Relaxed structures: GeSiCSn

One point defect at a time was put into strained GeSiCSn: Si vacancy; Ge-on-Si antisite; Sn-on-Ge antisite. The perfect cell has 28 atoms. Its lattice was held, and the atoms relaxed.

GeSiCSn (R3m), under -2% of biaxial strain in the (0001) plane (on the ordered crystal's own axes), relaxed in PBE (GPAW):
{"group": "R3m", "cell": {"a": 3.695, "c": 18.703}, "sites": [["C", "3a", 0, 0, 0.1162], ["Ge", "3a", 0, 0, 0.6306], ["Si", "3a", 0, 0, 0.0146], ["Sn", "3a", 0, 0, 0.4887]]}

A neutral Si vacancy in GeSiCSn (R3m), under -2% of biaxial strain in the (0001) plane (on the ordered crystal's own axes), 28-atom cell, relaxed in PBE (GPAW):
{"group": "R3", "cell": {"a": 9.776, "c": 18.703}, "sites": [["C", "3a", 0, 0, 0.8863], ["C", "9b", 0.05, 0.8099, 0.5509], ["C", "9b", 0.1439, 0.4264, 0.8846], ["Ge", "3a", 0, 0, 0.3704], ["Ge", "9b", 0.0343, 0.8492, 0.0327], ["Ge", "9b", 0.1476, 0.4195, 0.3704], ["Si", "9b", 0.061, 0.8122, 0.6515], ["Si", "9b", 0.1441, 0.4162, 0.9848], ["Sn", "3a", 0, 0, 0.5134], ["Sn", "9b", 0.0494, 0.8115, 0.1769], ["Sn", "9b", 0.148, 0.4363, 0.513]]}

A neutral Ge-on-Si antisite in GeSiCSn (R3m), under -2% of biaxial strain in the (0001) plane (on the ordered crystal's own axes), 28-atom cell, relaxed in PBE (GPAW):
{"group": "R3", "cell": {"a": 9.776, "c": 18.703}, "sites": [["C", "3a", 0, 0, 0.8807], ["C", "9b", 0.048, 0.8099, 0.5506], ["C", "9b", 0.1429, 0.4284, 0.8835], ["Ge", "3a", 0, 0, 0.3693], ["Ge", "3a", 0, 0, 0.9882], ["Ge", "9b", 0.0494, 0.8044, 0.0372], ["Ge", "9b", 0.142, 0.4288, 0.3693], ["Si", "9b", 0.0466, 0.8099, 0.652], ["Si", "9b", 0.1424, 0.4296, 0.985], ["Sn", "3a", 0, 0, 0.5113], ["Sn", "9b", 0.0479, 0.8091, 0.1784], ["Sn", "9b", 0.1428, 0.4285, 0.5108]]}

A neutral Sn-on-Ge antisite in GeSiCSn (R3m), under -2% of biaxial strain in the (0001) plane (on the ordered crystal's own axes), 28-atom cell, relaxed in PBE (GPAW):
{"group": "R3", "cell": {"a": 9.776, "c": 18.703}, "sites": [["C", "3a", 0, 0, 0.5972], ["C", "9b", 0.0474, 0.8074, 0.2662], ["C", "9b", 0.1413, 0.426, 0.5962], ["Ge", "9b", 0.0458, 0.8106, 0.7509], ["Ge", "9b", 0.1421, 0.431, 0.0833], ["Si", "3a", 0, 0, 0.6988], ["Si", "9b", 0.0448, 0.8062, 0.3673], ["Si", "9b", 0.1349, 0.4174, 0.6972], ["Sn", "3a", 0, 0, 0.0871], ["Sn", "3a", 0, 0, 0.2327], ["Sn", "9b", 0.0484, 0.8101, 0.8924], ["Sn", "9b", 0.1443, 0.4283, 0.2246]]}
